Computed properties of Sc4Hf4BiAs3 (I4mm)

This crystal was derived from ScHfSb (P4/nmm) by replacing Sb by Bi, then replacing 75% of the Bi by As in an ordered pattern.

Method
Structure relaxed by r2SCAN in the program VASP. Also run on that structure: the hybrid HSE06 (VASP). Relaxed separately: PBEsol (VASP) and the machine-learned potential PET-OMAD-S.

Computing times, on virtual CPUs of a shared Intel Xeon server
Method | k-points | One run
r2SCAN (VASP) | 5×5×5 | 3.7 min on 2 CPUs
PBEsol (VASP) | 5×5×5 | 4.1 min on 1 CPU
HSE06 (VASP) | 6×6×6 | 69 min on 16 CPUs
PET-OMAD-S | n/a | under 1 s on 1 CPU
One run is the wall time to compute the 12-atom cell from scratch, at fixed geometry with those k-points, plus any analysis of its bands, orbitals and charges, which differs between methods. HSE06 (VASP) takes its exact exchange from every second k-point along each axis.

HSE06 tends to make a metal's bands too wide and its moments too large, so a GGA is often nearer to measurement. The density of states is a broadened average over interpolated bands, and can be 20% or more from the value at the Fermi level itself.

Structure
data_Sc4Hf4BiAs3
_symmetry_space_group_name_H-M 'I4mm'
_symmetry_Int_Tables_number 107
_cell_length_a 5.748
_cell_length_b 5.748
_cell_length_c 15.19
_cell_angle_alpha 90
_cell_angle_beta 90
_cell_angle_gamma 90
loop_
_atom_site_label
_atom_site_fract_x
_atom_site_fract_y
_atom_site_fract_z
Sc1 0 0.5 0.4296
Sc2 0 0 0.5723
Sc3 0 0 0.0821
As1 0 0.5 0.1127
As2 0 0 0.3848
Bi1 0 0 0.8923
Hf1 0.2481 0.2481 0.246

Stability
At 0 K, PET-OMAD-S finds no imaginary vibration in a supercell of 48 atoms. Its r2SCAN energy of mixing from ScHfBi and ScHfAs in the P4/nmm structure is +34 meV/atom.

Properties
Formation energy (eV/atom): r2SCAN gives −0.820, PBEsol gives −0.771, PET-OMAD-S gives −0.792
Volume per atom (Å³): r2SCAN gives 20.91, PBEsol gives 20.33, PET-OMAD-S gives 20.42
Bulk modulus (GPa): PET-OMAD-S gives 97
Density of states within 0.4 eV of E_F (states/eV per atom): r2SCAN gives 0.71, HSE06 gives 0.55, PBEsol gives 0.77

It has no band gap in r2SCAN, and the states at the Fermi level are mainly Sc d and Hf d. It has none in HSE06 either.